Bi3Sb3Se2STe6 (Cm)

This crystal was modelled from BiSbSeTe2 (R3m; itself made from Sb2Te3 by substitution) by replacing 33.3% of the Se by S in an ordered pattern.

Method
Structure relaxed by PBE+D3(BJ) in the program Quantum ESPRESSO. Also run on that structure: the hybrid PBE0 (VASP). Relaxed separately: the machine-learned potential MACE-MPA-0+D3(BJ).

Computing times, on virtual CPUs of a shared server
Method | k-points | One run
PBE+D3(BJ) (Quantum ESPRESSO) | 4×4×3 | 3.8 min on 8 CPUs
r2SCAN+D4 (VASP) | 4×4×3 | not given
PBE0 (VASP) | 2×2×2 | not given
MACE-MPA-0+D3(BJ) | n/a | under 1 s on 1 CPU
One run is the wall time to compute the 15-atom cell from scratch, at fixed geometry with those k-points, plus any analysis of its bands, orbitals and charges, which differs between methods.

Spin-orbit coupling is left out of the properties listed below, though the crystal holds Bi and Te. The formation energy's elemental references include the S8 molecule.

Structure
The crystal is monoclinic (Cm). Its primitive cell in extended XYZ format, in Å:
15
Lattice="-6.3409 -3.6609 0.0015 0.0007 -7.323 0.0007 2.1119 1.2193 9.7711" pbc="T T T"
S -4.23 -2.442 9.717
Se -0.002 -2.442 9.718
Se -2.115 -6.103 9.719
Sb -4.23 -4.847 8.006
Sb 0.029 -4.902 8.005
Sb -2.144 -1.238 8.005
Te -2.094 -3.675 6.283
Te -4.229 -7.299 6.284
Te -0.024 -0.014 6.277
Te -4.203 -2.426 3.567
Te 0.001 -2.468 3.559
Te -2.137 -6.088 3.56
Bi -2.082 -1.202 1.752
Bi -4.259 -4.861 1.752
Bi 0.002 -4.92 1.752

Properties
Band gap (eV): PBE+D3(BJ) gives 0.15, PBE0 gives 0.91
Formation energy (eV/atom): PBE+D3(BJ) gives −0.249, MACE-MPA-0+D3(BJ) gives −0.274
Volume per atom (Å³): PBE+D3(BJ) gives 30.25, MACE-MPA-0+D3(BJ) gives 30.70
Bulk modulus (GPa): MACE-MPA-0+D3(BJ) gives 35

The PBE+D3(BJ) gap is so narrow that the bands may be crossed or inverted.

Stability
At 0 K, MACE-MPA-0+D3(BJ) finds no imaginary vibration in a supercell of 60 atoms.